Computed properties of Ti3NbNi2Al6 (P2/m)

This crystal was derived from Ti3TaNi2Al6 (P2/m; itself made from TiAl by substitution) by replacing Ta by Nb.

The geometry is from PBEsol (VASP, 500 eV cutoff) under symmetry constraints. Single-point runs followed with SCAN (VASP). Values from the machine-learned potential PET-OMat-S follow a separate relaxation.

Computing times, on virtual CPUs of a shared server
Method | k-points | One run
PBEsol (VASP) | 4×11×5 | 2.7 min on 4 CPUs
SCAN (VASP) | 4×11×5 | 5.5 min on 12 CPUs
PET-OMat-S | n/a | under 1 s on 1 CPU
One run is the wall time to compute the 12-atom cell from scratch, at fixed geometry with those k-points, plus any analysis of its bands, orbitals and charges, which differs between methods.

The density of states is a broadened average over interpolated bands, and can be 20% or more from the value at the Fermi level itself. The properties listed below are for a state with no moment on Ni.

Method | Formation energy (eV/atom) | Volume per atom (Å³) | Bulk modulus (GPa) | Density of states within 0.4 eV of E_F (states/eV per atom)
PBEsol | −0.451 | 14.59 | n/a | 0.60
PET-OMat-S | −0.448 | 14.99 | 127 | n/a
SCAN | n/a | n/a | n/a | 0.54

It has no band gap in PBEsol.

At 0 K, PET-OMat-S finds no imaginary vibration in a supercell of 48 atoms.

The crystal is monoclinic (P2/m). Its primitive cell in POSCAR format:
Ti3NbNi2Al6
1.0
9.3224 0 -0.0287
0 2.9047 0
-3.1362 0 6.4759
Al Ti Ni Nb
6 3 2 1
Direct
0.924 0 0.7767
0.2351 0 0.8043
0.076 0 0.2233
0.6164 0 0.7565
0.3836 0 0.2435
0.7649 0 0.1957
0.3249 0.5 0.5384
0.6751 0.5 0.4616
0.5 0.5 0
0.1512 0.5 0.0085
0.8488 0.5 0.9915
0 0.5 0.5